Relaxed structures: NbSiSe

In NbSiSe, one Si atom in 8 was replaced by Zn, Ga or As. All runs used one cell of 24 atoms, in which the atoms and the lattice relaxed.

NbSiSe (P4/nmm), relaxed in r2SCAN+D3(BJ)-ATM:
{"group": "P4/nmm", "origin": 2, "cell": {"a": 3.424, "c": 9.448}, "sites": [["Nb", "2c", 0.25, 0.25, 0.2108], ["Se", "2c", 0.25, 0.25, 0.6603], ["Si", "2a", 0.25, 0.75, 0]]}

NbSiSe (P4/nmm), relaxed in HSE06+D3(BJ):
{"group": "P4/nmm", "origin": 2, "cell": {"a": 3.384, "c": 8.84}, "sites": [["Nb", "2c", 0.25, 0.25, 0.2228], ["Se", "2c", 0.25, 0.25, 0.6443], ["Si", "2a", 0.25, 0.75, 0]]}

Zn substituting for Si in NbSiSe (P4/nmm), 1 in 8, relaxed in r2SCAN+D3(BJ):
{"group": "I-4m2", "cell": {"a": 6.837, "c": 18.577}, "sites": [["Nb", "8i", 0, 0.2498, 0.393], ["Nb", "8i", 0, 0.2561, 0.8897], ["Se", "8i", 0, 0.2474, 0.6741], ["Se", "8i", 0, 0.2486, 0.1714], ["Si", "2b", 0, 0, 0.5], ["Si", "4f", 0, 0.5, 0.501], ["Si", "8g", 0.2468, 0.2468, 0], ["Zn", "2a", 0, 0, 0]]}

Zn substituting for Si in NbSiSe (P4/nmm), 1 in 8, relaxed in rVV10:
{"group": "I-4m2", "cell": {"a": 6.926, "c": 19.02}, "sites": [["Nb", "8i", 0, 0.2496, 0.3943], ["Nb", "8i", 0, 0.2569, 0.8909], ["Se", "8i", 0, 0.2471, 0.674], ["Se", "8i", 0, 0.2483, 0.1711], ["Si", "2b", 0, 0, 0.5], ["Si", "4f", 0, 0.5, 0.5008], ["Si", "8g", 0.2472, 0.2472, 0], ["Zn", "2a", 0, 0, 0]]}

Zn substituting for Si in NbSiSe (P4/nmm), 1 in 8, relaxed in r2SCAN+D3(BJ)-ATM:
{"group": "I-4m2", "cell": {"a": 6.844, "c": 18.798}, "sites": [["Nb", "8i", 0, 0.2497, 0.3942], ["Nb", "8i", 0, 0.2561, 0.8909], ["Se", "8i", 0, 0.2475, 0.6725], ["Se", "8i", 0, 0.2484, 0.1698], ["Si", "2b", 0, 0, 0.5], ["Si", "4f", 0, 0.5, 0.5009], ["Si", "8g", 0.2468, 0.2468, 0], ["Zn", "2a", 0, 0, 0]]}

Ga substituting for Si in NbSiSe (P4/nmm), 1 in 8, relaxed in r2SCAN+D3(BJ):
{"group": "I-4m2", "cell": {"a": 6.853, "c": 18.607}, "sites": [["Ga", "2a", 0, 0, 0], ["Nb", "8i", 0, 0.2499, 0.3931], ["Nb", "8i", 0, 0.2558, 0.891], ["Se", "8i", 0, 0.248, 0.6734], ["Se", "8i", 0, 0.2486, 0.1713], ["Si", "2b", 0, 0, 0.5], ["Si", "4f", 0, 0.5, 0.5005], ["Si", "8g", 0.2496, 0.2496, 0.5]]}

Ga substituting for Si in NbSiSe (P4/nmm), 1 in 8, relaxed in rVV10:
{"group": "I-4m2", "cell": {"a": 6.944, "c": 19.026}, "sites": [["Ga", "2a", 0, 0, 0], ["Nb", "8i", 0, 0.2495, 0.3942], ["Nb", "8i", 0, 0.2565, 0.8921], ["Se", "8i", 0, 0.2479, 0.6734], ["Se", "8i", 0, 0.2483, 0.1711], ["Si", "2b", 0, 0, 0.5], ["Si", "4f", 0, 0.5, 0.5003], ["Si", "8g", 0.2491, 0.2491, 0.5]]}

Ga substituting for Si in NbSiSe (P4/nmm), 1 in 8, relaxed in r2SCAN+D3(BJ)-ATM:
{"group": "I-4m2", "cell": {"a": 6.862, "c": 18.818}, "sites": [["Ga", "2a", 0, 0, 0], ["Nb", "8i", 0, 0.2498, 0.3942], ["Nb", "8i", 0, 0.2558, 0.8921], ["Se", "8i", 0, 0.2481, 0.6718], ["Se", "8i", 0, 0.2485, 0.1696], ["Si", "2b", 0, 0, 0.5], ["Si", "4f", 0, 0.5, 0.5005], ["Si", "8g", 0.2496, 0.2496, 0.5]]}

Ga substituting for Si in NbSiSe (P4/nmm), 1 in 8, relaxed in HSE06+D3(BJ):
{"group": "I-4m2", "cell": {"a": 6.799, "c": 17.416}, "sites": [["Ga", "2a", 0, 0, 0], ["Nb", "8i", 0, 0.2499, 0.3873], ["Nb", "8i", 0, 0.2559, 0.8848], ["Se", "8i", 0, 0.2474, 0.6808], ["Se", "8i", 0, 0.2494, 0.1783], ["Si", "2b", 0, 0, 0.5], ["Si", "4f", 0, 0.5, 0.5009], ["Si", "8g", 0.2495, 0.2495, 0.5]]}

As substituting for Si in NbSiSe (P4/nmm), 1 in 8, relaxed in r2SCAN+D3(BJ):
{"group": "I-4m2", "cell": {"a": 6.865, "c": 18.658}, "sites": [["As", "2a", 0, 0, 0], ["Nb", "8i", 0, 0.249, 0.3931], ["Nb", "8i", 0, 0.2572, 0.894], ["Se", "8i", 0, 0.2485, 0.1709], ["Se", "8i", 0, 0.25, 0.6728], ["Si", "2b", 0, 0, 0.5], ["Si", "4f", 0, 0.5, 0.001], ["Si", "8g", 0.2448, 0.2448, 0.5]]}

As substituting for Si in NbSiSe (P4/nmm), 1 in 8, relaxed in rVV10:
{"group": "I-4m2", "cell": {"a": 6.964, "c": 19.002}, "sites": [["As", "2a", 0, 0, 0], ["Nb", "8i", 0, 0.249, 0.3938], ["Nb", "8i", 0, 0.2577, 0.8947], ["Se", "8i", 0, 0.2484, 0.1711], ["Se", "8i", 0, 0.25, 0.673], ["Si", "2b", 0, 0, 0.5], ["Si", "4f", 0, 0.5, 0.001], ["Si", "8g", 0.2441, 0.2441, 0.5]]}

As substituting for Si in NbSiSe (P4/nmm), 1 in 8, relaxed in r2SCAN+D3(BJ)-ATM:
{"group": "I-4m2", "cell": {"a": 6.873, "c": 18.897}, "sites": [["As", "2a", 0, 0, 0], ["Nb", "8i", 0, 0.2488, 0.3943], ["Nb", "8i", 0, 0.2572, 0.8953], ["Se", "8i", 0, 0.2484, 0.169], ["Se", "8i", 0, 0.2501, 0.6709], ["Si", "2b", 0, 0, 0.5], ["Si", "4f", 0, 0.5, 0.001], ["Si", "8g", 0.2448, 0.2448, 0.5]]}

As substituting for Si in NbSiSe (P4/nmm), 1 in 8, relaxed in HSE06+D3(BJ):
{"group": "I-4m2", "cell": {"a": 6.79, "c": 17.674}, "sites": [["As", "2a", 0, 0, 0], ["Nb", "8i", 0, 0.2485, 0.3882], ["Nb", "8i", 0, 0.2584, 0.8894], ["Se", "8i", 0, 0.2484, 0.1767], ["Se", "8i", 0, 0.2493, 0.6793], ["Si", "2b", 0, 0, 0.5], ["Si", "4f", 0, 0.5, 0.0011], ["Si", "8g", 0.2451, 0.2451, 0.5]]}
